Relaxed structures: CdSnBi2

Films of CdSnBi2 with (110) faces were cut to different thicknesses. Each has the bulk's composition, and bare surfaces. The in-plane lattice was held at the bulk's, and all atoms relaxed.

The (110) surface of CdSnBi2 (I-42d), 4.7 Å film, relaxed in r2SCAN:
8
Lattice="8.22 0.0087 0 -2.6567 7.7789 0 0 0 15.4266" pbc="T T F"
Bi 1.283 5.078 5.961
Bi 6.643 1.093 6.488
Sn -0.982 3.859 7.196
Cd 1.463 7.487 7.525
Cd 2.791 3.598 7.902
Sn -2.31 7.749 8.231
Bi 5.315 4.982 8.939
Bi 2.611 1.189 9.466

The (110) surface of CdSnBi2 (I-42d), 4.7 Å film, relaxed in PBEsol:
8
Lattice="8.1732 -0.0038 0 -2.6534 7.7305 0 0 0 15.4266" pbc="T T F"
Bi 1.272 5.064 5.972
Bi 6.591 1.057 6.496
Sn -0.969 3.817 7.207
Cd 1.439 7.449 7.535
Cd 2.765 3.584 7.891
Sn -2.296 7.683 8.22
Bi 5.264 4.922 8.93
Bi 2.599 1.199 9.455

The (110) surface of CdSnBi2 (I-42d), 7.1 Å film, relaxed in r2SCAN:
12
Lattice="8.22 0.0087 0 -2.6567 7.7789 0 0 0 17.8008" pbc="T T F"
Bi 1.33 4.7 6.128
Bi 6.947 0.941 6.354
Sn -1.189 3.76 7.079
Cd 1.752 7.427 7.066
Bi 2.637 1.304 8.788
Sn 8.139 0.067 8.9
Cd 2.099 4.382 8.9
Bi 5.185 4.87 9.013
Cd -0.894 3.722 10.735
Sn 1.621 7.694 10.721
Bi 6.925 0.911 11.447
Bi 1.548 5.006 11.672

The (110) surface of CdSnBi2 (I-42d), 7.1 Å film, relaxed in PBEsol:
12
Lattice="8.1732 -0.0038 0 -2.6534 7.7305 0 0 0 17.8008" pbc="T T F"
Bi 1.235 4.551 6.162
Bi 6.847 0.885 6.381
Cd 1.746 7.234 7.147
Sn -1.258 3.664 7.23
Bi 2.614 1.341 8.628
Sn 8.086 0.059 8.9
Cd 2.053 4.369 8.9
Bi 5.098 4.819 9.173
Sn 4.299 -0.002 10.571
Cd -0.757 3.73 10.654
Bi 6.902 0.963 11.42
Bi 1.615 5.083 11.639

The (110) surface of CdSnBi2 (I-42d), 9.5 Å film, relaxed in r2SCAN:
16
Lattice="8.22 0.0087 0 -2.6567 7.7789 0 0 0 20.175" pbc="T T F"
Bi 1.351 4.76 6.024
Bi 6.98 1.013 6.373
Cd 1.813 7.416 7.053
Sn -1.066 3.806 7.164
Cd 2.419 4.037 8.639
Sn -0.03 0.134 8.896
Bi 2.748 1.122 8.854
Bi 5.256 4.97 9.012
Bi 1.146 4.965 11.163
Sn 4.08 0.138 11.279
Bi 6.858 1.126 11.321
Cd 6.529 4.041 11.536
Sn 3.044 3.81 13.011
Cd -2.297 7.412 13.122
Bi 2.87 1.008 13.802
Bi 5.461 4.764 14.151

The (110) surface of CdSnBi2 (I-42d), 9.5 Å film, relaxed in PBEsol:
16
Lattice="8.1732 -0.0038 0 -2.6534 7.7305 0 0 0 20.175" pbc="T T F"
Bi 1.311 4.7 6.042
Bi 6.932 0.999 6.418
Cd 1.816 7.318 7.088
Sn -1.084 3.777 7.245
Cd 2.392 4.015 8.63
Bi 2.769 1.13 8.827
Sn -0.006 0.16 8.924
Bi 5.189 4.945 9.069
Bi 1.103 4.946 11.106
Sn 4.08 0.158 11.251
Bi 6.856 1.128 11.348
Cd 6.478 4.013 11.545
Sn 3.003 3.775 12.93
Cd -2.271 7.32 13.087
Bi 2.845 1.001 13.757
Bi 5.398 4.698 14.132
